Crystal record: SrLa2Au (P4mm)

SrLa2Au was derived from SrLa2Ag (P4mm) by replacing Ag by Au.

Method
We optimised the atoms and lattice with plane-wave PBEsol in our DFT code, keeping the symmetry. For comparison we relaxed it with the machine-learned potential PET-OMat-S.

Computing times, on virtual CPUs of a shared AMD EPYC server
Method | k-points | One run
PBEsol (our DFT code) | 10×10×4 | 25 s on 1 CPU
r2SCAN (our DFT code) | 10×10×4 | 47 s on 1 CPU
HSE06 (our DFT code) | 8×8×3 | 82 s on 2 CPUs
HSE03 (our DFT code) | 8×8×3 | 65 s on 2 CPUs
PET-OMat-S | n/a | under 1 s on 1 CPU
One run is the wall time to compute the 4-atom cell from scratch, at fixed geometry with those k-points, plus any analysis of its bands, orbitals and charges, which differs between methods.

The plasma energy is the unscreened one, from the bands' slopes on the Fermi surface, which was sampled on a fine grid of its own, and not on the k-mesh. It is not the plasmon's energy, which is shifted by transitions between bands. Among metals that have been measured, Drude fits to optical data mostly come within 10% of such values for simple and noble metals. They are up to about 40% lower for transition metals and their compounds, and lower still for strongly correlated ones. The mean over directions is a root mean square. Spin-orbit coupling can matter with Au: in tests on metals with 5d elements, it lowered the plasma energy by 5% typically and 17% at most. The product ρλ of resistivity and mean free path follows from the Fermi surface alone, which was sampled on a fine grid of its own, and not on the k-mesh. It assumes one mean free path λ for all electrons, and gives neither ρ nor λ by itself. The smaller it is, the less resistivity a thin film's or wire's surfaces add. As a guide to real films it is rough: among metals that have been measured, fits to resistivity against thickness match it for some, and are larger for most, at times tenfold. The mean over directions is a harmonic one. Spin-orbit coupling can matter with Au: in tests on W and Pt, it raised ρλ by 10 to 25%.

Properties
Formation energy (eV/atom): PBEsol gives −0.328, PET-OMat-S gives −0.369
Volume per atom (Å³): PBEsol gives 32.26, PET-OMat-S gives 34.58
Drude plasma energy (mean over directions), in eV: PBEsol gives 3.25
Resistivity times mean free path, ρλ (mean over directions), in 10⁻¹⁶ Ω m²: PBEsol gives 15.8

It has no band gap in PBEsol, and the states at the Fermi level are mainly La d. It has none in HSE06 or HSE03 either. PBEsol+D3(BJ) in the program VASP disagrees on the volume per atom, giving 29.80 Å³. PBEsol in the program GPAW has no result, as it didn't converge within the allowed steps.

Stability
At 0 K, PBEsol finds an imaginary vibration in a supercell of 128 atoms, which may only come from too few k-points, though SG4 in the program VASP finds no imaginary vibration at the zone centre.

Structure
Tetragonal, P4mm (No. 99), with a = 3.763 Å, c = 9.113 Å
Sr 1a (0, 0, 0.005)
Au 1b (1/2, 1/2, 0.221)
La 1a (0, 0, 0.402), 1b (1/2, 1/2, 0.665)